Relaxed structures from a DFT study of interstitial Au in ZrO2 (Pca21)

They can include metastable forms and reference structures, such as a clean host or a free molecule. Learned potentials proposed many of the starting structures, and made any amorphous part.

A periodic cell (AuO128Zr64, charge +1), relaxed in r2SCAN:
193
Lattice="0 10.1442 10.1948 0 10.1442 -10.1948 -10.5722 10.1442 0" pbc="T T T"
O -1.235 10.341 -8.909
O -3.87 15.033 -8.928
O -6.504 15.404 -8.939
O -9.177 20.045 -8.818
O -1.953 13.039 -8.362
O -7.224 18.075 -8.356
Zr -5.449 14.036 -7.669
Zr -8.093 16.382 -7.662
Zr -0.205 8.928 -7.639
Zr -2.817 11.328 -7.643
O -4.061 15.032 -6.383
O -6.705 15.401 -6.402
O -1.472 10.319 -6.343
O -6.744 20.449 -6.323
O -9.478 20.055 -6.222
O -0.753 7.915 -5.836
O -3.356 12.334 -5.821
O -5.991 13.031 -5.839
O -0.716 13.038 -5.822
O -8.633 17.386 -5.794
O -3.355 17.419 -5.842
O -6.008 18.093 -5.796
O -8.704 22.414 -5.529
Zr -2.513 8.933 -5.098
Zr -5.132 11.329 -5.118
Zr -7.768 14.033 -5.136
Zr -2.486 14.038 -5.118
Zr -10.429 16.375 -5.137
Zr -5.12 16.398 -5.118
Zr -7.783 19.073 -5.034
Zr -10.526 21.504 -4.971
O -9.165 15.02 -3.86
O -6.525 15.422 -3.875
O -1.219 5.251 -3.829
O -3.885 9.951 -3.832
O -6.52 10.338 -3.841
O -1.268 10.296 -3.787
O -3.862 15.038 -3.839
O -1.232 15.409 -3.827
O -9.164 20.098 -3.758
O -3.847 20.105 -3.814
O -6.499 20.487 -3.795
O -9.154 25.155 -3.834
O -1.936 7.941 -3.264
O -4.565 12.334 -3.287
O -7.207 13.043 -3.313
O -1.919 13.005 -3.313
O -9.866 17.438 -3.321
O -4.575 17.414 -3.277
O -1.924 18.118 -3.251
O -7.21 18.143 -3.242
O -7.263 23.208 -3.204
O -9.943 22.428 -3.128
Zr -8.132 16.462 -2.673
Zr -0.181 3.863 -2.58
Zr -2.809 6.248 -2.553
Zr -5.47 8.954 -2.57
Zr -8.084 11.329 -2.628
Zr -2.803 11.317 -2.581
Zr -5.425 14.044 -2.609
Zr -2.8 16.407 -2.566
Zr -0.159 8.973 -2.54
Zr -0.164 14.054 -2.537
Zr -5.42 19.122 -2.53
Zr -8.095 21.479 -2.529
O -9.407 15.151 -1.374
O -6.648 15.575 -1.398
O -1.437 5.253 -1.274
O -4.03 9.921 -1.296
O -1.413 10.349 -1.266
O -6.693 10.364 -1.295
O -4.041 15.04 -1.29
O -1.411 15.425 -1.278
O -4.042 20.103 -1.267
O -6.702 20.486 -1.261
O -9.343 25.187 -1.281
O -9.346 20.081 -1.237
O -8.716 12.547 -0.932
O -3.31 12.335 -0.758
O -5.948 13.123 -0.803
O -0.704 2.884 -0.715
O -3.339 7.251 -0.717
O -6.002 7.953 -0.749
O -0.694 7.973 -0.729
O -0.697 13.064 -0.691
O -8.612 17.377 -0.716
O -3.337 17.41 -0.724
O -5.95 18.143 -0.68
O -0.692 18.122 -0.706
O -8.622 22.461 -0.677
O -3.33 22.462 -0.698
O -5.975 23.183 -0.711
O -8.639 27.57 -0.723
Zr -7.835 14.421 -0.248
Zr -4.975 11.309 -0.056
Zr -2.499 3.89 -0.009
Zr -5.127 6.254 -0.027
Zr -7.752 8.953 0.03
Zr -2.463 8.957 -0.005
Zr -10.442 11.329 0.035
Zr -2.47 14.061 -0.009
Zr -10.46 16.441 0
Zr -5.083 16.421 -0.01
Zr -7.758 19.1 -0.003
Zr -2.48 19.118 -0.005
Zr -10.406 21.478 -0.001
Zr -5.124 21.477 0
Zr -7.755 24.177 -0.017
Zr -10.401 26.551 -0.002
Au -7.432 12.106 0.678
O -6.361 10.193 1.227
O -9.155 15.028 1.216
O -6.534 15.304 1.218
O -1.232 5.266 1.27
O -3.789 9.989 1.261
O -1.189 10.325 1.288
O -3.857 15.04 1.274
O -1.222 15.409 1.268
O -9.134 20.087 1.291
O -3.864 20.091 1.282
O -6.503 20.469 1.281
O -9.148 25.164 1.257
O -4.568 7.269 1.808
O -1.915 7.941 1.808
O -4.582 12.349 1.795
O -1.946 13.034 1.819
O -9.867 17.389 1.828
O -4.587 17.384 1.83
O -7.215 18.069 1.828
O -1.95 18.102 1.815
O -9.87 22.463 1.842
O -4.586 22.469 1.83
O -7.223 23.177 1.823
O -9.917 12.319 1.901
O -9.887 27.518 1.855
Zr -0.19 3.905 2.538
Zr -2.807 6.257 2.53
Zr -0.149 8.957 2.547
Zr -0.162 14.022 2.525
Zr -8.091 16.388 2.543
Zr -2.799 16.395 2.54
Zr -5.449 19.103 2.54
Zr -8.086 21.471 2.538
Zr -5.422 8.928 2.58
Zr -2.779 11.333 2.556
O -7.203 12.968 2.581
Zr -5.4 14.033 2.607
Zr -8.307 11.248 2.92
O -1.418 5.266 3.817
O -4.068 9.967 3.826
O -1.421 10.318 3.831
O -9.335 15.001 3.801
O -4.041 15.027 3.827
O -1.425 15.389 3.816
O -6.667 15.452 3.809
O -9.351 20.086 3.832
O -4.088 20.101 3.822
O -6.716 20.47 3.816
O -9.356 25.159 3.799
O -0.705 7.945 4.381
O -3.339 12.327 4.372
O -0.713 13.018 4.361
O -8.638 17.384 4.364
O -3.37 17.396 4.36
O -5.991 18.113 4.387
O -8.631 22.461 4.371
O -5.864 13.137 4.643
Zr -2.469 8.954 5.102
Zr -5.107 11.328 5.142
Zr -7.726 14.046 5.085
Zr -2.482 14.029 5.088
Zr -10.405 16.387 5.089
Zr -5.128 16.404 5.095
Zr -7.769 19.093 5.076
Zr -10.413 21.465 5.077
O -1.205 10.333 6.386
O -3.868 15.024 6.37
O -6.534 15.424 6.365
O -9.15 20.083 6.381
O -1.936 13.029 6.924
O -9.869 17.401 6.923
O -4.581 17.403 6.922
O -7.229 18.104 6.912
O -9.862 22.481 6.87
O -4.567 12.296 6.994
Zr -5.459 14.024 7.62
Zr -8.094 16.397 7.634
Zr -0.142 8.967 7.661
Zr -2.788 11.326 7.659
O -1.401 10.345 8.944
O -4.076 15.021 8.913
O -6.703 15.411 8.908
O -9.329 20.18 8.966

A periodic cell (AuO128Zr64, charge -1), relaxed in r2SCAN:
193
Lattice="0 10.1442 10.1948 0 10.1442 -10.1948 -10.5722 10.1442 0" pbc="T T T"
O -1.211 10.324 -8.915
O -3.877 15.016 -8.935
O -6.522 15.411 -8.933
O -9.144 20.091 -8.915
O -1.95 13.037 -8.357
O -7.212 18.111 -8.369
Zr -0.159 8.954 -7.651
Zr -2.802 11.326 -7.662
Zr -5.447 14.037 -7.678
Zr -8.099 16.392 -7.685
O -1.421 10.356 -6.375
O -4.064 15.032 -6.397
O -6.679 15.432 -6.385
O -9.334 20.107 -6.383
O -3.354 12.327 -5.854
O -8.627 17.419 -5.852
O -8.61 22.47 -5.853
O -0.654 8.05 -5.761
O -5.972 13.041 -5.835
O -0.691 13.039 -5.845
O -3.332 17.396 -5.812
O -5.966 18.128 -5.817
Zr -2.484 14.038 -5.157
Zr -2.469 8.96 -5.103
Zr -5.11 11.31 -5.13
Zr -7.685 14.041 -5.112
Zr -5.125 16.407 -5.12
Zr -10.393 16.453 -5.108
Zr -7.762 19.116 -5.113
Zr -10.404 21.467 -5.125
O -3.865 15.02 -3.86
O -1.24 15.428 -3.899
O -1.274 5.338 -3.793
O -3.86 9.964 -3.835
O -6.499 10.317 -3.828
O -1.206 10.356 -3.81
O -9.122 15.059 -3.837
O -6.488 15.376 -3.838
O -3.896 20.035 -3.8
O -9.15 20.099 -3.823
O -6.534 20.462 -3.805
O -1.951 13.035 -3.372
O -9.834 22.499 -3.36
O -4.596 12.33 -3.333
O -7.232 13.033 -3.25
O -4.608 17.386 -3.273
O -7.225 18.077 -3.298
O -1.953 18.091 -3.266
O -7.245 23.176 -3.259
O -1.959 7.993 -3.243
O -9.87 17.424 -3.246
Zr -0.15 14.059 -2.686
Zr -2.805 6.266 -2.556
Zr -2.796 11.341 -2.589
Zr -5.431 14.007 -2.557
Zr -2.826 16.401 -2.605
Zr -0.217 3.87 -2.52
Zr -5.437 8.97 -2.548
Zr -0.168 8.983 -2.525
Zr -8.076 11.327 -2.521
Zr -8.096 16.403 -2.549
Zr -5.472 19.092 -2.544
Zr -8.14 21.47 -2.527
O -1.403 15.435 -1.359
O -1.42 5.257 -1.267
O -4.073 9.961 -1.278
O -6.698 10.323 -1.26
O -9.356 15.012 -1.286
O -4.075 15.057 -1.323
O -6.712 15.399 -1.285
O -9.405 20.134 -1.256
O -4.09 20.091 -1.262
O -6.744 20.475 -1.267
O -9.339 25.167 -1.342
O -1.477 10.356 -1.237
O -0.688 13.04 -1.018
O -3.441 12.398 -0.883
O -8.64 27.552 -0.751
O -0.689 2.898 -0.659
O -3.351 7.253 -0.706
O -0.715 7.947 -0.715
O -5.996 7.951 -0.73
O -8.596 12.296 -0.666
O -5.991 13.029 -0.712
O -8.644 17.408 -0.723
O -3.354 17.41 -0.744
O -6.016 18.1 -0.716
O -0.721 18.097 -0.683
O -3.349 22.441 -0.669
O -8.685 22.486 -0.676
O -6.01 23.182 -0.699
Zr -2.462 14.031 -0.166
Zr -10.384 26.523 -0.063
Zr -2.486 3.876 -0.018
Zr -5.119 6.257 -0.016
Zr -7.757 8.952 0.007
Zr -2.491 8.972 0.026
Zr -10.404 11.312 -0.012
Zr -5.088 11.322 0.004
Zr -7.757 14.027 -0.014
Zr -10.414 16.388 -0.027
Zr -5.12 16.403 -0.029
Zr -7.815 19.134 0.002
Zr -2.503 19.098 0.013
Zr -5.138 21.474 -0.016
Zr -7.782 24.176 -0.026
Zr -10.556 21.604 0.094
O -1.616 12.609 1.105
O -3.86 14.986 1.228
O -1.298 15.4 1.171
O -9.186 25.187 1.199
O -1.223 5.251 1.254
O -3.84 10 1.268
O -1.183 10.201 1.307
O -6.489 10.347 1.276
O -9.139 15.016 1.257
O -6.503 15.418 1.265
O -9.151 20.142 1.29
O -3.872 20.098 1.273
O -6.51 20.479 1.268
O -4.577 7.269 1.819
O -9.857 12.32 1.825
O -7.187 13.035 1.836
O -9.853 17.374 1.818
O -4.571 17.398 1.796
O -7.234 18.112 1.836
O -4.597 22.466 1.828
O -7.234 23.188 1.839
O -9.871 27.544 1.794
O -1.926 7.913 1.852
O -4.495 12.357 1.858
O -1.947 18.1 1.861
O -9.844 22.502 1.966
Zr -0.326 14.065 2.406
Zr -0.154 3.884 2.515
Zr -2.809 6.234 2.522
Zr -0.143 8.912 2.519
Zr -5.41 8.992 2.536
Zr -8.08 11.325 2.527
Zr -5.43 14.055 2.524
Zr -8.074 16.382 2.528
Zr -2.814 16.367 2.54
Zr -5.434 19.106 2.509
Zr -2.705 11.514 2.627
Zr -8.068 21.475 2.553
O -2.203 13.472 3.115
O -9.291 25.181 3.746
O -1.405 5.277 3.783
O -4.022 9.973 3.809
O -6.693 10.338 3.819
O -1.336 10.368 3.847
O -9.347 15.017 3.789
O -4.106 15.094 3.826
O -6.711 15.388 3.814
O -1.308 15.632 3.806
O -9.241 19.957 3.81
O -4.048 20.083 3.809
O -6.654 20.469 3.809
O -5.969 18.086 4.336
O -0.681 8.003 4.419
O -5.927 13.033 4.393
O -8.605 17.359 4.394
O -3.34 17.413 4.389
O -8.526 22.335 4.499
O -3.278 12.148 4.768
Au -10.553 23.513 4.928
Zr -2.51 8.97 5.08
Zr -5.132 11.3 5.136
Zr -7.75 14.01 5.073
Zr -2.547 14.045 5.106
Zr -10.399 16.401 5.054
Zr -5.13 16.403 5.112
Zr -7.677 19.051 5.067
Zr -10.318 21.05 5.194
O -9.134 15.041 6.307
O -1.236 10.262 6.423
O -3.918 15.028 6.378
O -6.517 15.393 6.363
O -9.108 19.955 6.428
O -4.572 17.414 6.927
O -7.183 18.065 6.897
O -9.891 17.353 6.952
O -4.664 12.261 7.052
O -2.04 13.102 7.124
O -9.894 22.331 7.123
Zr -2.841 11.323 7.649
Zr -5.464 14.024 7.647
Zr -8.081 16.38 7.607
Zr -0.18 8.883 7.72
O -1.447 10.32 8.941
O -4.069 15.02 8.92
O -6.708 15.408 8.909
O -9.348 20.071 8.946

A periodic cell (AuO128Zr64, charge -3, atomic moments summing to 1.5 μB), relaxed in r2SCAN:
193
Lattice="0 10.1442 10.1948 0 10.1442 -10.1948 -10.5722 10.1442 0" pbc="T T T"
O -1.252 10.349 -8.93
O -3.873 15.03 -8.933
O -6.497 15.409 -8.944
O -9.257 19.928 -8.776
O -1.996 13.087 -8.301
O -7.239 18.056 -8.313
Zr -2.794 11.318 -7.665
Zr -5.437 14.031 -7.694
Zr -0.209 8.931 -7.629
Zr -8.099 16.387 -7.646
O -1.453 10.301 -6.363
O -4.061 15.027 -6.395
O -6.694 15.385 -6.407
O -9.41 19.966 -6.192
O -5.961 13.022 -5.879
O -3.359 17.42 -5.855
O -0.739 7.894 -5.798
O -3.316 12.319 -5.823
O -0.656 13.085 -5.76
O -8.608 17.338 -5.755
O -6.004 18.084 -5.787
Zr -7.761 14.015 -5.153
Zr -2.493 8.927 -5.102
Zr -5.117 11.325 -5.137
Zr -2.465 14.024 -5.113
Zr -10.419 16.35 -5.095
Zr -5.115 16.386 -5.125
Zr -7.77 19.101 -5.096
O -8.529 22.264 -5.124
Zr -10.466 21.488 -4.966
O -6.49 10.318 -3.884
O -3.84 15.049 -3.857
O -6.505 15.418 -3.879
O -1.168 5.198 -3.804
O -3.871 9.942 -3.836
O -1.278 10.278 -3.797
O -9.102 14.995 -3.828
O -1.224 15.412 -3.818
O -3.847 20.078 -3.817
O -6.499 20.48 -3.826
O -9.148 25.157 -3.811
O -9.177 20.031 -3.736
O -7.147 12.985 -3.427
O -1.924 7.918 -3.269
O -4.53 12.337 -3.331
O -1.925 13.02 -3.281
O -9.877 17.4 -3.284
O -4.569 17.409 -3.285
O -7.206 18.139 -3.252
O -1.914 18.106 -3.277
O -7.233 23.252 -3.083
O -9.979 22.396 -3.01
Zr -5.465 8.956 -2.569
Zr -8.088 11.338 -2.649
Zr -2.805 11.309 -2.577
Zr -5.421 14.035 -2.638
Zr -2.796 16.411 -2.568
Zr -8.111 16.454 -2.64
Zr -8.108 21.49 -2.589
Zr -0.052 3.739 -2.46
Zr -2.771 6.221 -2.549
Zr -0.15 8.961 -2.546
Zr -0.157 14.057 -2.526
Zr -5.431 19.113 -2.547
O -6.704 10.353 -1.37
O -6.66 15.529 -1.375
O -1.427 5.241 -1.251
O -4.044 9.94 -1.284
O -1.411 10.354 -1.272
O -8.893 12.746 -1.298
O -4.039 15.043 -1.318
O -9.403 15.215 -1.336
O -1.402 15.434 -1.282
O -4.04 20.085 -1.274
O -6.695 20.495 -1.297
O -9.332 25.182 -1.265
O -9.335 20.09 -1.249
O -5.946 13.103 -0.906
O -6.031 7.903 -0.814
O -3.309 12.356 -0.75
O -3.329 7.257 -0.719
O -0.693 7.981 -0.719
O -0.682 13.086 -0.663
O -8.616 17.431 -0.728
O -3.342 17.401 -0.73
O -5.952 18.127 -0.698
O -0.69 18.107 -0.72
O -8.584 22.446 -0.66
O -3.316 22.445 -0.693
O -5.929 23.204 -0.667
O -8.639 27.57 -0.711
O -0.729 2.876 -0.632
Zr -7.824 14.266 -0.225
Zr -2.49 3.877 0.001
Zr -5.129 6.265 -0.047
Zr -2.469 8.978 -0.007
Zr -5.011 11.37 0.004
Zr -2.474 14.075 -0.024
Zr -10.442 16.441 -0.003
Zr -5.101 16.383 -0.015
Zr -7.747 19.111 -0.022
Zr -2.462 19.113 -0.013
Zr -10.387 21.487 -0.033
Zr -5.11 21.468 -0.02
Zr -7.74 24.175 -0.027
Zr -10.378 26.564 0.009
Zr -7.754 9.015 0.064
Zr -10.307 11.335 0.081
Au -7.489 11.914 0.734
O -6.154 9.946 1.068
O -9.169 15.008 1.223
O -3.867 15.034 1.233
O -6.553 15.294 1.234
O -1.241 5.291 1.279
O -3.694 10.036 1.285
O -1.139 10.327 1.269
O -1.228 15.404 1.263
O -9.118 20.084 1.267
O -3.865 20.076 1.267
O -6.486 20.461 1.254
O -9.137 25.143 1.264
O -4.555 7.264 1.785
O -1.911 7.945 1.812
O -1.953 13.042 1.797
O -9.847 17.383 1.824
O -4.588 17.373 1.816
O -7.212 18.06 1.832
O -1.952 18.079 1.808
O -9.866 22.46 1.823
O -4.58 22.451 1.823
O -7.21 23.177 1.811
O -10.004 12.348 1.91
O -4.602 12.319 1.926
O -9.91 27.464 1.889
Zr -2.806 6.249 2.52
Zr -0.133 8.945 2.516
Zr -0.158 14.026 2.508
Zr -8.083 16.346 2.547
Zr -2.819 16.352 2.525
Zr -5.44 19.089 2.527
Zr -8.07 21.468 2.499
Zr -0.194 3.943 2.561
Zr -5.39 8.917 2.593
Zr -2.743 11.358 2.577
Zr -5.589 13.962 2.66
Zr -8.431 11.443 3.043
O -7.558 13.367 3.078
O -1.44 5.283 3.832
O -4.033 9.947 3.835
O -6.706 10.341 3.79
O -1.402 10.287 3.799
O -4.05 14.984 3.793
O -9.383 15.078 3.838
O -1.423 15.377 3.82
O -9.323 20.07 3.788
O -4.066 20.099 3.806
O -6.699 20.479 3.778
O -9.367 25.131 3.818
O -6.623 15.571 3.855
O -0.727 12.979 4.285
O -3.352 17.383 4.341
O -8.615 22.457 4.299
O -0.697 7.947 4.367
O -8.631 17.408 4.366
O -5.943 18.147 4.393
O -3.279 12.275 4.453
O -5.781 13.147 4.726
Zr -10.399 21.442 5.002
Zr -2.459 8.952 5.085
Zr -5.089 11.307 5.131
Zr -7.701 14.032 5.112
Zr -2.446 14.018 5.11
Zr -10.402 16.41 5.116
Zr -5.095 16.398 5.087
Zr -7.736 19.093 5.052
O -1.199 10.323 6.345
O -9.138 20.072 6.347
O -3.833 15.016 6.364
O -6.5 15.416 6.376
O -9.87 22.466 6.687
O -9.859 17.403 6.944
O -4.554 17.393 6.925
O -7.218 18.087 6.875
O -4.562 12.269 7.028
O -1.897 13.009 6.971
Zr -0.133 8.989 7.649
Zr -2.77 11.309 7.649
Zr -5.434 14.018 7.625
Zr -8.073 16.41 7.653
O -1.397 10.312 8.904
O -4.058 15.023 8.911
O -6.69 15.401 8.91
O -9.317 20.157 8.925

A periodic cell (AuO128Zr64, charge -2, atomic moments summing to 0.7 μB), relaxed in r2SCAN:
193
Lattice="0 10.1442 10.1948 0 10.1442 -10.1948 -10.5722 10.1442 0" pbc="T T T"
O -1.203 10.312 -8.911
O -3.864 15.012 -8.934
O -6.51 15.405 -8.93
O -9.135 20.086 -8.916
O -1.938 13.029 -8.361
O -7.203 18.108 -8.37
Zr -2.789 11.316 -7.661
Zr -5.433 14.031 -7.677
Zr -8.093 16.381 -7.682
Zr -0.157 8.931 -7.635
O -1.41 10.349 -6.373
O -4.05 15.025 -6.394
O -6.667 15.424 -6.385
O -9.326 20.102 -6.386
O -3.339 12.322 -5.853
O -8.623 17.406 -5.856
O -8.605 22.467 -5.858
O -5.953 13.043 -5.832
O -0.683 13.034 -5.844
O -3.327 17.388 -5.816
O -5.961 18.119 -5.818
O -0.647 8.038 -5.745
Zr -2.474 14.032 -5.154
Zr -2.451 8.943 -5.095
Zr -5.098 11.307 -5.133
Zr -7.698 14.023 -5.116
Zr -10.38 16.389 -5.096
Zr -5.122 16.396 -5.121
Zr -7.76 19.102 -5.12
Zr -10.396 21.459 -5.128
O -3.854 15.018 -3.86
O -1.23 15.422 -3.894
O -9.128 25.181 -3.881
O -1.316 5.418 -3.766
O -3.854 9.967 -3.837
O -6.487 10.319 -3.833
O -1.196 10.363 -3.812
O -9.085 15.081 -3.82
O -6.471 15.373 -3.836
O -3.889 20.043 -3.8
O -9.144 20.094 -3.83
O -6.526 20.46 -3.811
O -1.943 13.033 -3.366
O -9.825 22.498 -3.366
O -4.583 12.33 -3.33
O -4.596 17.389 -3.278
O -7.214 18.083 -3.299
O -1.946 18.085 -3.269
O -7.231 23.168 -3.27
O -1.971 8.026 -3.211
O -7.224 13.032 -3.249
O -9.862 17.424 -3.231
Zr -0.141 14.052 -2.68
Zr -0.214 3.899 -2.552
Zr -2.786 11.335 -2.587
Zr -5.425 14.004 -2.561
Zr -2.818 16.396 -2.604
Zr -2.812 6.277 -2.545
Zr -5.433 8.981 -2.546
Zr -0.165 8.975 -2.525
Zr -8.088 11.33 -2.535
Zr -8.078 16.41 -2.542
Zr -5.458 19.095 -2.549
Zr -8.131 21.465 -2.538
O -1.399 15.428 -1.357
O -1.415 5.263 -1.255
O -4.066 9.96 -1.274
O -6.697 10.323 -1.265
O -9.341 15.013 -1.283
O -4.063 15.051 -1.323
O -6.698 15.397 -1.281
O -9.39 20.129 -1.26
O -4.079 20.089 -1.263
O -6.728 20.475 -1.272
O -9.338 25.167 -1.337
O -1.469 10.355 -1.238
O -0.682 13.033 -1.012
O -3.423 12.392 -0.869
O -0.69 2.885 -0.675
O -3.347 7.257 -0.685
O -5.99 7.949 -0.73
O -0.702 7.948 -0.704
O -8.597 12.294 -0.671
O -5.982 13.025 -0.71
O -8.63 17.405 -0.709
O -3.346 17.405 -0.747
O -6.006 18.097 -0.724
O -0.713 18.092 -0.693
O -3.343 22.442 -0.673
O -8.666 22.487 -0.712
O -5.997 23.179 -0.701
O -8.634 27.551 -0.75
Zr -2.447 14.026 -0.153
Zr -10.383 26.518 -0.055
Zr -2.468 3.872 -0.022
Zr -5.116 6.256 -0.009
Zr -7.754 8.951 0.004
Zr -2.479 8.979 0.028
Zr -10.403 11.311 -0.011
Zr -5.076 11.322 0.008
Zr -7.754 14.023 -0.019
Zr -10.407 16.382 -0.03
Zr -5.11 16.398 -0.028
Zr -7.802 19.134 0
Zr -2.492 19.089 0.014
Zr -5.126 21.472 -0.017
Zr -7.778 24.167 -0.022
Zr -10.531 21.597 0.09
O -1.586 12.607 1.133
O -3.863 14.982 1.22
O -1.286 15.386 1.171
O -9.171 25.19 1.2
O -1.212 5.245 1.26
O -3.828 9.998 1.277
O -1.161 10.196 1.297
O -6.48 10.343 1.274
O -9.132 15.008 1.26
O -6.499 15.416 1.265
O -9.137 20.128 1.284
O -3.859 20.094 1.27
O -6.496 20.473 1.266
O -4.573 7.259 1.829
O -1.923 7.907 1.849
O -9.852 12.315 1.824
O -7.18 13.029 1.832
O -9.849 17.36 1.824
O -4.563 17.396 1.791
O -7.223 18.106 1.834
O -4.58 22.459 1.829
O -7.202 23.178 1.83
O -9.863 27.54 1.791
O -4.492 12.356 1.853
O -1.94 18.086 1.857
O -9.775 22.519 1.876
Zr -0.31 14.031 2.43
Zr -0.145 3.879 2.518
Zr -2.801 6.228 2.522
Zr -0.142 8.901 2.508
Zr -5.4 8.99 2.537
Zr -8.074 11.319 2.523
Zr -5.426 14.053 2.523
Zr -2.806 16.342 2.545
Zr -8.067 16.379 2.528
Zr -5.42 19.102 2.508
Zr -8.059 21.473 2.549
Zr -2.691 11.549 2.653
O -2.256 13.553 3.088
O -9.258 25.144 3.74
O -1.399 5.27 3.786
O -4.03 9.97 3.818
O -6.69 10.331 3.816
O -1.361 10.322 3.839
O -9.343 15.013 3.793
O -4.129 15.112 3.831
O -6.715 15.384 3.816
O -1.293 15.667 3.793
O -9.234 19.938 3.788
O -4.034 20.077 3.809
O -6.636 20.464 3.804
O -5.966 18.088 4.332
O -0.675 7.988 4.416
O -5.927 13.03 4.386
O -8.594 17.355 4.398
O -3.339 17.41 4.399
O -8.49 22.325 4.486
O -3.285 12.167 4.735
Au -0.055 13.34 4.939
Zr -2.514 8.961 5.082
Zr -5.127 11.298 5.131
Zr -7.749 14.006 5.074
Zr -2.555 14.076 5.108
Zr -10.39 16.399 5.057
Zr -5.138 16.412 5.118
Zr -7.674 19.059 5.066
Zr -10.333 21.019 5.155
O -1.245 10.269 6.424
O -3.937 15.034 6.385
O -6.521 15.395 6.367
O -9.09 19.958 6.425
O -4.574 17.424 6.93
O -7.174 18.063 6.894
O -4.654 12.264 7.042
O -9.883 17.356 6.951
O -2.05 13.114 7.106
O -9.889 22.343 7.089
Zr -2.826 11.332 7.646
Zr -5.46 14.025 7.647
Zr -8.08 16.383 7.612
Zr -0.175 8.892 7.708
O -1.442 10.318 8.944
O -4.065 15.023 8.926
O -6.708 15.402 8.913
O -9.349 20.07 8.944
